Relaxed structures: AuCu3Sn4

A uniaxial stress strained AuCu3Sn4 along [100]. Positive strain is tensile. Indices refer to the conventional cell of the ordered crystal (P2/m). On the hexagonal axes of the simpler crystal in which Cu and Au aren't told apart, [100] is of the type <0001>. The atoms and the rest of the lattice relaxed, so that the only stress is the imposed one.

AuCu3Sn4 (P2/m), relaxed in PBEsol (GPAW):
{"group": "P2/m", "cell": {"a": 5.136, "b": 4.195, "c": 7.201, "beta": 90.24}, "sites": [["Au", "1f", 0, 0.5, 0.5], ["Cu", "1a", 0, 0, 0], ["Cu", "1d", 0.5, 0, 0], ["Cu", "1h", 0.5, 0.5, 0.5], ["Sn", "2m", 0.2706, 0, 0.3267], ["Sn", "2n", 0.2509, 0.5, 0.8465]]}

AuCu3Sn4 (P2/m), -1.5% uniaxial strain along [100], relaxed in PBEsol (GPAW):
{"group": "P2/m", "cell": {"a": 5.059, "b": 4.199, "c": 7.253, "beta": 90.32}, "sites": [["Au", "1f", 0, 0.5, 0.5], ["Cu", "1a", 0, 0, 0], ["Cu", "1d", 0.5, 0, 0], ["Cu", "1h", 0.5, 0.5, 0.5], ["Sn", "2m", 0.2703, 0, 0.3254], ["Sn", "2n", 0.2504, 0.5, 0.8454]]}

AuCu3Sn4 (P2/m), +1.5% uniaxial strain along [100], relaxed in PBEsol (GPAW):
{"group": "P2/m", "cell": {"a": 5.213, "b": 4.191, "c": 7.149, "beta": 90.19}, "sites": [["Au", "1f", 0, 0.5, 0.5], ["Cu", "1a", 0, 0, 0], ["Cu", "1d", 0.5, 0, 0], ["Cu", "1h", 0.5, 0.5, 0.5], ["Sn", "2m", 0.2706, 0, 0.3279], ["Sn", "2n", 0.2511, 0.5, 0.8477]]}

AuCu3Sn4 (P2/m), +3% uniaxial strain along [100], relaxed in PBEsol (GPAW):
{"group": "P2/m", "cell": {"a": 5.29, "b": 4.183, "c": 7.104, "beta": 90.2}, "sites": [["Au", "1f", 0, 0.5, 0.5], ["Cu", "1a", 0, 0, 0], ["Cu", "1d", 0.5, 0, 0], ["Cu", "1h", 0.5, 0.5, 0.5], ["Sn", "2m", 0.2706, 0, 0.3288], ["Sn", "2n", 0.2511, 0.5, 0.8485]]}

AuCu3Sn4 (P2/m), +3% uniaxial strain along [100], other dimensions held, relaxed in PBEsol (GPAW):
{"group": "P2/m", "cell": {"a": 5.29, "b": 4.195, "c": 7.2, "beta": 90.25}, "sites": [["Au", "1f", 0, 0.5, 0.5], ["Cu", "1a", 0, 0, 0], ["Cu", "1d", 0.5, 0, 0], ["Cu", "1h", 0.5, 0.5, 0.5], ["Sn", "2m", 0.2703, 0, 0.3274], ["Sn", "2n", 0.2506, 0.5, 0.8472]]}
